Relaxed structures: Mg3Cd3S5Te

One point defect at a time was put into Mg3Cd3S5Te: Mg vacancy (next to 4 S); S vacancy (site 5 of 5); Mg-on-Cd antisite (site 3 of 3). The perfect cell has 36 atoms. Its lattice was held, and the atoms relaxed.

Mg3Cd3S5Te (Cm), relaxed in r2SCAN:
{"group": "Cm", "cell": {"a": 15.42, "b": 4.189, "c": 9.845, "beta": 105.17}, "sites": [["Cd", "2a", 0.0592, 0, 0.6301], ["Cd", "2a", 0.2772, 0.5, 0.5553], ["Cd", "2a", 0.4452, 0, 0.9001], ["Mg", "2a", 0.1219, 0, 0.2049], ["Mg", "2a", 0.225, 0.5, 0.9427], ["Mg", "2a", 0.3717, 0, 0.2666], ["S", "2a", 0.1049, 0.5, 0.0666], ["S", "2a", 0.1566, 0.5, 0.6917], ["S", "2a", 0.2592, 0, 0.3995], ["S", "2a", 0.3108, 0, 0.0112], ["S", "2a", 0.4282, 0.5, 0.7456], ["Te", "2a", 0.4861, 0.5, 0.3398]]}

Mg3Cd3S5Te (Cm), relaxed in PBEsol:
{"group": "Cm", "cell": {"a": 15.297, "b": 4.166, "c": 9.794, "beta": 105.17}, "sites": [["Cd", "2a", 0.0589, 0, 0.6309], ["Cd", "2a", 0.2771, 0.5, 0.5557], ["Cd", "2a", 0.445, 0, 0.8991], ["Mg", "2a", 0.1222, 0, 0.2045], ["Mg", "2a", 0.2252, 0.5, 0.9414], ["Mg", "2a", 0.3718, 0, 0.2674], ["S", "2a", 0.1041, 0.5, 0.0651], ["S", "2a", 0.1558, 0.5, 0.6897], ["S", "2a", 0.2593, 0, 0.4022], ["S", "2a", 0.3116, 0, 0.0108], ["S", "2a", 0.4279, 0.5, 0.7457], ["Te", "2a", 0.487, 0.5, 0.3415]]}

Mg3Cd3S5Te (Cm), relaxed in r2SCAN+rVV10:
{"group": "Cm", "cell": {"a": 15.363, "b": 4.173, "c": 9.802, "beta": 105.19}, "sites": [["Cd", "2a", 0.059, 0, 0.6304], ["Cd", "2a", 0.2771, 0.5, 0.5555], ["Cd", "2a", 0.4453, 0, 0.9003], ["Mg", "2a", 0.122, 0, 0.2047], ["Mg", "2a", 0.2252, 0.5, 0.9424], ["Mg", "2a", 0.3716, 0, 0.2668], ["S", "2a", 0.1051, 0.5, 0.0663], ["S", "2a", 0.1564, 0.5, 0.6913], ["S", "2a", 0.2591, 0, 0.4], ["S", "2a", 0.3109, 0, 0.0109], ["S", "2a", 0.4281, 0.5, 0.7457], ["Te", "2a", 0.4863, 0.5, 0.3397]]}

A neutral Mg vacancy (next to 4 S) in Mg3Cd3S5Te (Cm), 36-atom cell, spin-polarized, relaxed in r2SCAN:
35
Lattice="-2.5876 0 9.4987 -7.7101 -6.2838 -0.0099 7.7101 -6.2838 0.0099" pbc="T T T"
S 4.764 -8.465 0.137
S -2.968 -6.284 0.093
S 4.764 -4.103 0.137
S 1.419 -10.479 0.608
S 1.363 -6.284 0.597
S 1.419 -2.089 0.608
Mg 1.44 -8.344 1.847
Mg 1.44 -4.223 1.847
Mg -6.311 -6.284 1.887
Mg -2.72 -10.491 2.479
Mg -2.678 -6.284 2.486
Mg -2.72 -2.077 2.479
Te -1.016 -8.377 3.282
Te 6.672 -6.284 3.276
Te -1.016 -4.191 3.282
S 2.962 -8.364 3.795
S -4.727 -6.284 3.766
S 2.962 -4.203 3.795
Cd -4.864 -8.385 5.252
Cd 2.818 -6.284 5.324
Cd -4.864 -4.183 5.252
Cd -0.693 -8.36 6.116
Cd -8.45 -6.284 6.053
Cd -0.693 -4.208 6.116
S 0.633 -10.485 6.558
S 0.625 -6.284 6.605
S 0.633 -2.083 6.558
S -3.05 -8.384 7.057
S 4.664 -6.284 7.105
S -3.05 -4.184 7.057
Cd -3.187 -6.284 8.546
Cd -3.262 -10.467 8.568
Cd -3.262 -2.101 8.568
Mg -6.684 -8.383 8.949
Mg -6.684 -4.184 8.949

A neutral Mg vacancy (next to 4 S) in Mg3Cd3S5Te (Cm), 36-atom cell, spin-polarized, relaxed in PBEsol:
35
Lattice="-2.5706 0 9.4502 -7.6486 -6.2484 -0.0068 7.6486 -6.2484 0.0068" pbc="T T T"
S 4.698 -8.368 0.118
S -2.94 -6.248 0.089
S 4.698 -4.128 0.118
S 1.391 -10.42 0.586
S 1.377 -6.248 0.554
S 1.391 -2.077 0.586
Mg 1.455 -8.293 1.821
Mg 1.455 -4.204 1.821
Mg -6.248 -6.248 1.875
Mg -2.691 -10.426 2.465
Mg -2.649 -6.248 2.483
Mg -2.691 -2.071 2.465
Te -0.981 -8.33 3.276
Te 6.634 -6.248 3.275
Te -0.981 -4.167 3.276
S 2.938 -8.313 3.798
S -4.689 -6.248 3.776
S 2.938 -4.184 3.798
Cd -4.829 -8.34 5.231
Cd -4.829 -4.156 5.231
Cd 2.767 -6.248 5.31
Cd -8.395 -6.248 6.034
Cd -0.691 -8.289 6.087
Cd -0.691 -4.207 6.087
S 0.612 -10.419 6.501
S 0.612 -2.078 6.501
S 0.621 -6.248 6.624
S -3.033 -8.338 7.029
S -3.033 -4.159 7.029
S 4.614 -6.248 7.069
Cd -3.257 -10.41 8.521
Cd -3.168 -6.248 8.5
Cd -3.257 -2.087 8.521
Mg -6.63 -8.348 8.892
Mg -6.63 -4.149 8.892

A neutral Mg vacancy (next to 4 S) in Mg3Cd3S5Te (Cm), 36-atom cell, spin-polarized, relaxed in r2SCAN+rVV10:
35
Lattice="-2.5792 0 9.4565 -7.6816 -6.2597 -0.0089 7.6816 -6.2597 0.0089" pbc="T T T"
S 4.716 -8.393 0.122
S -2.959 -6.26 0.094
S 4.716 -4.127 0.122
S 1.408 -10.438 0.596
S 1.385 -6.26 0.563
S 1.408 -2.081 0.596
Mg 1.449 -8.307 1.825
Mg 1.449 -4.213 1.825
Mg -6.281 -6.26 1.872
Mg -2.708 -10.452 2.462
Mg -2.659 -6.26 2.481
Mg -2.708 -2.067 2.462
Te -0.997 -8.348 3.272
Te 6.657 -6.26 3.262
Te -0.997 -4.171 3.272
S 2.952 -8.326 3.781
S -4.706 -6.26 3.752
S 2.952 -4.194 3.781
Cd -4.849 -8.355 5.225
Cd -4.849 -4.165 5.225
Cd 2.794 -6.26 5.314
Cd -8.422 -6.26 6.033
Cd -0.691 -8.318 6.102
Cd -0.691 -4.201 6.102
S 0.63 -10.443 6.524
S 0.63 -2.077 6.524
S 0.628 -6.26 6.632
S -3.045 -8.355 7.027
S -3.045 -4.165 7.027
S 4.644 -6.26 7.074
Cd -3.267 -10.43 8.534
Cd -3.18 -6.26 8.508
Cd -3.267 -2.089 8.534
Mg -6.657 -8.36 8.908
Mg -6.657 -4.16 8.908

A neutral S vacancy (site 5 of 5) in Mg3Cd3S5Te (Cm), 36-atom cell, relaxed in r2SCAN:
35
Lattice="-2.5876 0 9.4987 -7.7101 -6.2838 -0.0099 7.7101 -6.2838 0.0099" pbc="T T T"
S -2.951 -6.277 0.125
S 4.759 -4.196 0.135
S 4.73 -8.378 0.254
S 1.42 -10.51 0.576
S 1.42 -6.247 0.576
S 1.468 -2.095 0.71
Mg 1.068 -8.378 1.649
Mg -6.356 -6.274 2.004
Mg 1.354 -4.199 2.013
Mg -2.708 -10.489 2.566
Mg -2.708 -6.268 2.566
Mg -2.76 -2.095 2.697
Te -1.102 -8.378 3.285
Te 6.585 -6.295 3.292
Te -1.125 -4.178 3.282
S -4.759 -6.126 3.856
S 2.951 -4.347 3.866
Cd 2.95 -6.852 5.079
Cd -4.76 -3.621 5.069
Cd -4.871 -8.378 5.198
Cd -8.361 -6.242 6.035
Cd -0.651 -4.231 6.044
Cd -0.69 -8.378 6.086
S 0.748 -10.426 6.532
S 0.748 -6.331 6.532
S 0.662 -2.095 6.581
S -3.048 -8.378 7.064
S 4.689 -6.355 7.069
S -3.021 -4.118 7.059
Cd -3.241 -10.531 8.448
Cd -3.241 -6.226 8.448
Cd -3.162 -2.095 8.627
Mg 1.055 -6.298 8.938
Mg -6.655 -4.175 8.928
Mg -6.68 -8.378 8.965

A neutral S vacancy (site 5 of 5) in Mg3Cd3S5Te (Cm), 36-atom cell, relaxed in PBEsol:
35
Lattice="-2.5706 0 9.4502 -7.6486 -6.2484 -0.0068 7.6486 -6.2484 0.0068" pbc="T T T"
S -2.911 -6.243 0.116
S 4.737 -4.171 0.123
S 4.702 -8.331 0.269
S 1.407 -10.456 0.558
S 1.407 -6.207 0.558
S 1.446 -2.083 0.688
Mg 1.119 -8.331 1.675
Mg -6.311 -6.241 1.993
Mg 1.338 -4.172 2
Mg -2.682 -10.427 2.556
Mg -2.682 -6.236 2.556
Mg -2.827 -2.083 2.741
Te -1.073 -8.331 3.279
Te 6.521 -6.278 3.283
Te -1.128 -4.136 3.276
S -4.728 -6.093 3.859
S 2.921 -4.321 3.866
Cd 2.926 -6.783 5.058
Cd -4.722 -3.631 5.051
Cd -4.832 -8.331 5.175
Cd -8.304 -6.207 6.003
Cd -0.655 -4.207 6.01
Cd -0.69 -8.331 6.052
S 0.738 -10.367 6.471
S 0.738 -6.296 6.471
S 0.647 -2.083 6.521
S -3.025 -8.331 7.024
S 4.644 -6.322 7.031
S -3.005 -4.092 7.024
Cd -3.208 -10.465 8.405
Cd -3.208 -6.197 8.405
Cd -3.154 -2.083 8.586
Mg -6.625 -8.331 8.903
Mg 1.055 -6.266 8.877
Mg -6.593 -4.148 8.87

A neutral S vacancy (site 5 of 5) in Mg3Cd3S5Te (Cm), 36-atom cell, relaxed in r2SCAN+rVV10:
35
Lattice="-2.5792 0 9.4565 -7.6816 -6.2597 -0.0089 7.6816 -6.2597 0.0089" pbc="T T T"
S -2.938 -6.254 0.126
S 4.744 -4.179 0.134
S 4.71 -8.346 0.258
S 1.419 -10.47 0.57
S 1.419 -6.222 0.57
S 1.461 -2.087 0.702
Mg 1.106 -8.346 1.67
Mg -6.334 -6.25 1.993
Mg 1.347 -4.183 2.002
Mg -2.695 -10.446 2.56
Mg -2.695 -6.246 2.56
Mg -2.787 -2.087 2.706
Te -1.085 -8.346 3.273
Te 6.558 -6.279 3.274
Te -1.124 -4.154 3.265
S -4.744 -6.101 3.847
S 2.937 -4.332 3.856
Cd 2.935 -6.821 5.04
Cd -4.746 -3.612 5.031
Cd -4.856 -8.346 5.179
Cd -8.336 -6.214 6.009
Cd -0.655 -4.219 6.018
Cd -0.69 -8.346 6.064
S 0.752 -10.387 6.493
S 0.752 -6.306 6.493
S 0.653 -2.087 6.547
S -3.038 -8.346 7.033
S 4.661 -6.333 7.029
S -3.021 -4.1 7.02
Cd -3.228 -10.491 8.414
Cd -3.228 -6.202 8.414
Cd -3.16 -2.087 8.592
Mg -6.654 -8.346 8.922
Mg 1.056 -6.273 8.894
Mg -6.626 -4.16 8.885

A neutral Mg-on-Cd antisite (site 3 of 3) in Mg3Cd3S5Te (Cm), 36-atom cell, relaxed in r2SCAN:
36
Lattice="-2.5876 0 9.4987 -7.7101 -6.2838 -0.0099 7.7101 -6.2838 0.0099" pbc="T T T"
S 4.762 -8.378 0.119
S -2.949 -6.284 0.102
S 4.762 -4.19 0.119
S 1.443 -10.469 0.636
S 1.45 -6.284 0.626
S 1.443 -2.098 0.636
Mg -6.356 -6.284 1.938
Mg 1.354 -8.371 1.96
Mg 1.354 -4.197 1.96
Mg -2.687 -10.483 2.543
Mg -2.668 -6.284 2.53
Mg -2.687 -2.084 2.543
Te -1.102 -8.386 3.227
Te 6.621 -6.284 3.234
Te -1.102 -4.182 3.227
S 2.952 -8.315 3.84
S -4.747 -6.284 3.795
S 2.952 -4.252 3.84
Cd -4.87 -8.394 5.266
Mg 2.844 -6.284 5.285
Cd -4.87 -4.174 5.266
Cd -0.698 -8.362 5.985
Cd -8.449 -6.284 5.979
Cd -0.698 -4.205 5.985
S 0.7 -6.284 6.537
S 0.622 -10.476 6.571
S 0.622 -2.091 6.571
S 4.623 -6.284 7.049
S -3.025 -8.378 7.075
S -3.025 -4.19 7.075
Cd -3.176 -10.48 8.538
Cd -3.179 -6.284 8.546
Cd -3.176 -2.087 8.538
Mg -6.682 -8.38 8.948
Mg 1.035 -6.284 8.94
Mg -6.682 -4.187 8.948

A neutral Mg-on-Cd antisite (site 3 of 3) in Mg3Cd3S5Te (Cm), 36-atom cell, relaxed in PBEsol:
36
Lattice="-2.5706 0 9.4502 -7.6486 -6.2484 -0.0068 7.6486 -6.2484 0.0068" pbc="T T T"
S 4.737 -8.331 0.111
S -2.912 -6.248 0.099
S 4.737 -4.165 0.111
S 1.423 -10.411 0.618
S 1.429 -6.248 0.61
S 1.423 -2.085 0.618
Mg 1.347 -8.327 1.942
Mg -6.304 -6.248 1.928
Mg 1.347 -4.17 1.942
Mg -2.665 -10.419 2.535
Mg -2.648 -6.248 2.526
Mg -2.665 -2.077 2.535
Te -1.084 -8.337 3.227
Te 6.569 -6.248 3.233
Te -1.084 -4.159 3.227
S 2.922 -8.282 3.835
S -4.716 -6.248 3.8
S 2.922 -4.215 3.835
Cd -4.835 -8.343 5.244
Cd -4.835 -4.154 5.244
Mg 2.824 -6.248 5.26
Cd -0.703 -8.317 5.962
Cd -8.387 -6.248 5.96
Cd -0.703 -4.18 5.962
S 0.608 -10.417 6.518
S 0.673 -6.248 6.491
S 0.608 -2.08 6.518
S -3.009 -8.331 7.04
S 4.592 -6.248 7.026
S -3.009 -4.166 7.04
Cd -3.154 -10.418 8.49
Cd -3.155 -6.248 8.493
Cd -3.154 -2.079 8.49
Mg -6.626 -8.332 8.891
Mg 1.028 -6.248 8.884
Mg -6.626 -4.165 8.891

A neutral Mg-on-Cd antisite (site 3 of 3) in Mg3Cd3S5Te (Cm), 36-atom cell, relaxed in r2SCAN+rVV10:
36
Lattice="-2.5792 0 9.4565 -7.6816 -6.2597 -0.0089 7.6816 -6.2597 0.0089" pbc="T T T"
S 4.746 -8.346 0.116
S -2.938 -6.26 0.1
S 4.746 -4.174 0.116
S 1.44 -10.429 0.631
S 1.447 -6.26 0.619
S 1.44 -2.091 0.631
Mg 1.35 -8.339 1.949
Mg -6.33 -6.26 1.927
Mg 1.35 -4.18 1.949
Mg -2.679 -10.443 2.534
Mg -2.66 -6.26 2.521
Mg -2.679 -2.076 2.534
Te -1.096 -8.354 3.212
Te 6.6 -6.26 3.218
Te -1.096 -4.165 3.212
S 2.938 -8.284 3.827
S -4.731 -6.26 3.783
S 2.938 -4.236 3.827
Cd -4.854 -8.361 5.244
Cd -4.854 -4.158 5.244
Mg 2.833 -6.26 5.262
Cd -0.7 -8.329 5.962
Cd -8.421 -6.26 5.957
Cd -0.7 -4.19 5.962
S 0.617 -10.436 6.538
S 0.695 -6.26 6.503
S 0.617 -2.083 6.538
S -3.017 -8.345 7.045
S 4.604 -6.26 7.018
S -3.017 -4.174 7.045
Cd -3.165 -10.44 8.504
Cd -3.168 -6.26 8.511
Cd -3.165 -2.079 8.504
Mg -6.655 -8.349 8.906
Mg 1.034 -6.26 8.897
Mg -6.655 -4.171 8.906
